Relaxed structures: YN

The amount of Zr in YN was varied, by putting it in place of one Y atom in cells of 32, 16 and 8 atoms. In each cell the atoms and the lattice relaxed.

Zr substituting for Y in YN (Fm-3m), 6.25% Zr, relaxed in r2SCAN (VASP):
{"group": "Im-3m", "cell": {"a": 9.742}, "sites": [["N", "8c", 0.25, 0.25, 0.25], ["N", "12d", 0, 0.25, 0.5], ["N", "12e", 0, 0, 0.2392], ["Y", "6b", 0, 0, 0.5], ["Y", "24h", 0, 0.2495, 0.2495], ["Zr", "2a", 0, 0, 0]]}

Zr substituting for Y in YN (Fm-3m), 6.25% Zr, relaxed in PBEsol (VASP):
{"group": "Im-3m", "cell": {"a": 9.66}, "sites": [["N", "8c", 0.25, 0.25, 0.25], ["N", "12d", 0, 0.25, 0.5], ["N", "12e", 0, 0, 0.2395], ["Y", "6b", 0, 0, 0.5], ["Y", "24h", 0, 0.2495, 0.2495], ["Zr", "2a", 0, 0, 0]]}

Zr substituting for Y in YN (Fm-3m), 12.5% Zr, relaxed in r2SCAN (VASP):
{"group": "Fm-3m", "cell": {"a": 9.693}, "sites": [["N", "8c", 0.25, 0.25, 0.25], ["N", "24e", 0, 0, 0.2419], ["Y", "4b", 0, 0, 0.5], ["Y", "24d", 0, 0.25, 0.25], ["Zr", "4a", 0, 0, 0]]}

Zr substituting for Y in YN (Fm-3m), 12.5% Zr, relaxed in PBEsol (VASP):
{"group": "Fm-3m", "cell": {"a": 9.613}, "sites": [["N", "8c", 0.25, 0.25, 0.25], ["N", "24e", 0, 0, 0.2419], ["Y", "4b", 0, 0, 0.5], ["Y", "24d", 0, 0.25, 0.25], ["Zr", "4a", 0, 0, 0]]}

Zr substituting for Y in YN (Fm-3m), 25% Zr, spin-polarized, relaxed in r2SCAN (VASP):
{"group": "Pm-3m", "cell": {"a": 4.806}, "sites": [["N", "1b", 0.5, 0.5, 0.5], ["N", "3d", 0, 0, 0.5], ["Y", "3c", 0, 0.5, 0.5], ["Zr", "1a", 0, 0, 0]]}

Zr substituting for Y in YN (Fm-3m), 25% Zr, spin-polarized, relaxed in PBEsol (VASP):
{"group": "Pm-3m", "cell": {"a": 4.766}, "sites": [["N", "1b", 0.5, 0.5, 0.5], ["N", "3d", 0, 0, 0.5], ["Y", "3c", 0, 0.5, 0.5], ["Zr", "1a", 0, 0, 0]]}
